Relaxed structures: Co7RhNi2

In Co7RhNi2, every Rh atom was replaced by Mn, Cu, Ag or Pt. Each began in the structure of Co7RhNi2, and the atoms and the lattice relaxed within its symmetry.

Co7MnNi2 (P3m1), spin-polarized, relaxed in PBEsol (VASP) (doubtful):
{"group": "P3m1", "cell": {"a": 2.451, "c": 19.751}, "sites": [["Co", "1b", "1/3", "2/3", 0.0482], ["Co", "1b", "1/3", "2/3", 0.2506], ["Co", "1b", "1/3", "2/3", 0.4526], ["Co", "1b", "1/3", "2/3", 0.8481], ["Co", "1c", "2/3", "1/3", 0.5525], ["Co", "1c", "2/3", "1/3", 0.748], ["Co", "1c", "2/3", "1/3", 0.9485], ["Mn", "1b", "1/3", "2/3", 0.6505], ["Ni", "1c", "2/3", "1/3", 0.1495], ["Ni", "1c", "2/3", "1/3", 0.3515]]}

Co7CuNi2 (P3m1), spin-polarized, relaxed in r2SCAN (VASP):
{"group": "P3m1", "cell": {"a": 2.472, "c": 20.298}, "sites": [["Co", "1b", "1/3", "2/3", 0.0498], ["Co", "1b", "1/3", "2/3", 0.2493], ["Co", "1b", "1/3", "2/3", 0.4491], ["Co", "1b", "1/3", "2/3", 0.8507], ["Co", "1c", "2/3", "1/3", 0.5452], ["Co", "1c", "2/3", "1/3", 0.7544], ["Co", "1c", "2/3", "1/3", 0.9532], ["Cu", "1b", "1/3", "2/3", 0.6498], ["Ni", "1c", "2/3", "1/3", 0.1498], ["Ni", "1c", "2/3", "1/3", 0.3487]]}

Co7CuNi2 (P3m1), spin-polarized, relaxed in PBEsol (VASP):
{"group": "P3m1", "cell": {"a": 2.457, "c": 20.015}, "sites": [["Co", "1b", "1/3", "2/3", 0.0497], ["Co", "1b", "1/3", "2/3", 0.2491], ["Co", "1b", "1/3", "2/3", 0.4491], ["Co", "1b", "1/3", "2/3", 0.8516], ["Co", "1c", "2/3", "1/3", 0.5454], ["Co", "1c", "2/3", "1/3", 0.7548], ["Co", "1c", "2/3", "1/3", 0.9519], ["Cu", "1b", "1/3", "2/3", 0.6501], ["Ni", "1c", "2/3", "1/3", 0.1495], ["Ni", "1c", "2/3", "1/3", 0.3488]]}

Co7AgNi2 (P3m1), spin-polarized, relaxed in PBEsol (VASP):
{"group": "P3m1", "cell": {"a": 2.508, "c": 20.314}, "sites": [["Ag", "1b", "1/3", "2/3", 0.6501], ["Co", "1b", "1/3", "2/3", 0.0524], ["Co", "1b", "1/3", "2/3", 0.2465], ["Co", "1b", "1/3", "2/3", 0.4413], ["Co", "1b", "1/3", "2/3", 0.8593], ["Co", "1c", "2/3", "1/3", 0.5346], ["Co", "1c", "2/3", "1/3", 0.7656], ["Co", "1c", "2/3", "1/3", 0.9573], ["Ni", "1c", "2/3", "1/3", 0.1496], ["Ni", "1c", "2/3", "1/3", 0.3435]]}

Co7PtNi2 (P3m1), spin-polarized, relaxed in PBEsol (VASP):
{"group": "P3m1", "cell": {"a": 2.521, "c": 20.061}, "sites": [["Co", "1b", "1/3", "2/3", 0.0515], ["Co", "1b", "1/3", "2/3", 0.2474], ["Co", "1b", "1/3", "2/3", 0.4439], ["Co", "1b", "1/3", "2/3", 0.8566], ["Co", "1c", "2/3", "1/3", 0.5389], ["Co", "1c", "2/3", "1/3", 0.7612], ["Co", "1c", "2/3", "1/3", 0.9553], ["Ni", "1c", "2/3", "1/3", 0.1496], ["Ni", "1c", "2/3", "1/3", 0.3454], ["Pt", "1b", "1/3", "2/3", 0.6501]]}
